Relaxed structures: TiIrO4

In TiIrO4, one O atom in 16 (next to 1 Ir and 2 Ti) was replaced by N or Cl. All runs used one cell of 24 atoms, in which the atoms and the lattice relaxed.

N substituting for O (next to 1 Ir and 2 Ti) in TiIrO4 (Cmmm), 1 in 16, relaxed in PBEsol (VASP):
{"group": "Imm2", "cell": {"a": 6.467, "b": 12.25, "c": 6.43}, "sites": [["Ir", "2a", 0, 0, 0.9994], ["Ir", "2b", 0, 0.5, 0.0135], ["Ir", "4d", 0, 0.2495, 0.9979], ["N", "2b", 0, 0.5, 0.3021], ["O", "2a", 0, 0, 0.3068], ["O", "2a", 0, 0, 0.6921], ["O", "2b", 0, 0.5, 0.6941], ["O", "4d", 0, 0.246, 0.6934], ["O", "4d", 0, 0.249, 0.3064], ["O", "8e", 0.1931, 0.3748, 0.9989], ["O", "8e", 0.1943, 0.1247, 0.9996], ["Ti", "4d", 0, 0.1263, 0.4965], ["Ti", "4d", 0, 0.3781, 0.5046]]}

Cl substituting for O (next to 1 Ir and 2 Ti) in TiIrO4 (Cmmm), 1 in 16, relaxed in PBEsol (VASP):
{"group": "Imm2", "cell": {"a": 6.384, "b": 12.487, "c": 6.563}, "sites": [["Cl", "2b", 0, 0.5, 0.2878], ["Ir", "2a", 0, 0, 0.0062], ["Ir", "2b", 0, 0.5, 0.9544], ["Ir", "4d", 0, 0.2491, 0.0085], ["O", "2a", 0, 0, 0.3101], ["O", "2a", 0, 0, 0.6967], ["O", "2b", 0, 0.5, 0.6565], ["O", "4d", 0, 0.2352, 0.7052], ["O", "4d", 0, 0.2562, 0.3147], ["O", "8e", 0.1937, 0.125, 0.0199], ["O", "8e", 0.1952, 0.3736, 0.973], ["Ti", "4d", 0, 0.1193, 0.4949], ["Ti", "4d", 0, 0.355, 0.5349]]}
